Relaxed structures: Cs6CoZnCl10

Hydrostatic pressure was applied to Cs6CoZnCl10. The atoms and the lattice relaxed at each pressure.

Cs6CoZnCl10 (I-42m), at 1.5 GPa, spin-polarized, relaxed in PBEsol (GPAW):
{"group": "I-42m", "cell": {"a": 8.83, "c": 14.022}, "sites": [["Cl", "4d", 0, 0.5, 0.25], ["Cl", "8i", 0.1442, 0.1442, 0.4082], ["Cl", "8i", 0.1462, 0.1462, 0.0927], ["Co", "2b", 0, 0, 0.5], ["Cs", "4c", 0, 0.5, 0], ["Cs", "8i", 0.1587, 0.1587, 0.7505], ["Zn", "2a", 0, 0, 0]]}

Cs6CoZnCl10 (I-42m), at 3 GPa, spin-polarized, relaxed in PBEsol (GPAW):
{"group": "I-42m", "cell": {"a": 8.64, "c": 13.804}, "sites": [["Cl", "4d", 0, 0.5, 0.25], ["Cl", "8i", 0.1477, 0.1477, 0.4084], ["Cl", "8i", 0.1497, 0.1497, 0.0925], ["Co", "2b", 0, 0, 0.5], ["Cs", "4c", 0, 0.5, 0], ["Cs", "8i", 0.1555, 0.1555, 0.7506], ["Zn", "2a", 0, 0, 0]]}

Cs6CoZnCl10 (I-42m), at 4.5 GPa, spin-polarized, relaxed in PBEsol (GPAW):
{"group": "I-42m", "cell": {"a": 8.501, "c": 13.623}, "sites": [["Cl", "4d", 0, 0.5, 0.25], ["Cl", "8i", 0.1502, 0.1502, 0.4084], ["Cl", "8i", 0.1523, 0.1523, 0.0924], ["Co", "2b", 0, 0, 0.5], ["Cs", "4c", 0, 0.5, 0], ["Cs", "8i", 0.1533, 0.1533, 0.7507], ["Zn", "2a", 0, 0, 0]]}
